Relaxed structures: C5Si3

In C5Si3 at 2 GPa, every C atom was replaced by Sn or Pb. Each began in the structure of C5Si3, and the atoms and the lattice relaxed at 2 GPa within its symmetry.

Sn5Si3 (P3m1), at 2 GPa, relaxed in PBE (GPAW):
{"group": "P3m1", "cell": {"a": 3.515, "c": 19.354}, "sites": [["Si", "1a", 0, 0, 0.384], ["Si", "1b", "1/3", "2/3", 0.2109], ["Si", "1b", "1/3", "2/3", 0.3311], ["Sn", "1a", 0, 0, 0.1197], ["Sn", "1a", 0, 0, 0.5216], ["Sn", "1a", 0, 0, 0.9474], ["Sn", "1c", "2/3", "1/3", 0.6644], ["Sn", "1c", "2/3", "1/3", 0.8209]]}

Pb5Si3 (P3m1), at 2 GPa, relaxed in PBE (GPAW):
{"group": "P3m1", "cell": {"a": 3.632, "c": 19.902}, "sites": [["Pb", "1a", 0, 0, 0.1247], ["Pb", "1a", 0, 0, 0.5172], ["Pb", "1a", 0, 0, 0.9501], ["Pb", "1c", "2/3", "1/3", 0.6581], ["Pb", "1c", "2/3", "1/3", 0.8212], ["Si", "1a", 0, 0, 0.3785], ["Si", "1b", "1/3", "2/3", 0.2166], ["Si", "1b", "1/3", "2/3", 0.3337]]}
